Relaxed structures: YRu2Si2

In YRu2Si2, one Y atom in 5 was replaced by Zr, La or Hf. All runs used one cell of 25 atoms, in which the atoms and the lattice relaxed.

Zr substituting for Y in YRu2Si2 (I4/mmm), 1 in 5, relaxed in r2SCAN (VASP):
{"group": "I4/m", "cell": {"a": 9.283, "c": 9.472}, "sites": [["Ru", "4d", 0, 0.5, 0.25], ["Ru", "16i", 0.0995, 0.8008, 0.2471], ["Si", "4e", 0, 0, 0.3673], ["Si", "16i", 0.1005, 0.3, 0.1309], ["Y", "8h", 0.0995, 0.2982, 0.5], ["Zr", "2a", 0, 0, 0]]}

Zr substituting for Y in YRu2Si2 (I4/mmm), 1 in 5, relaxed in PBEsol (VASP):
{"group": "I4/m", "cell": {"a": 9.211, "c": 9.457}, "sites": [["Ru", "4d", 0, 0.5, 0.25], ["Ru", "16i", 0.0994, 0.8008, 0.2474], ["Si", "4e", 0, 0, 0.3692], ["Si", "16i", 0.1006, 0.2999, 0.1295], ["Y", "8h", 0.0996, 0.2985, 0.5], ["Zr", "2a", 0, 0, 0]]}

La substituting for Y in YRu2Si2 (I4/mmm), 1 in 5, relaxed in r2SCAN (VASP):
{"group": "I4/m", "cell": {"a": 9.354, "c": 9.6}, "sites": [["La", "2a", 0, 0, 0], ["Ru", "4d", 0, 0.5, 0.25], ["Ru", "16i", 0.1006, 0.7995, 0.2524], ["Si", "4e", 0, 0, 0.3685], ["Si", "16i", 0.0992, 0.3002, 0.1345], ["Y", "8h", 0.1005, 0.3001, 0.5]]}

La substituting for Y in YRu2Si2 (I4/mmm), 1 in 5, relaxed in PBEsol (VASP):
{"group": "I4/m", "cell": {"a": 9.284, "c": 9.552}, "sites": [["La", "2a", 0, 0, 0], ["Ru", "4d", 0, 0.5, 0.25], ["Ru", "16i", 0.1007, 0.7994, 0.2524], ["Si", "4e", 0, 0, 0.3696], ["Si", "16i", 0.099, 0.3001, 0.1326], ["Y", "8h", 0.1004, 0.3, 0.5]]}
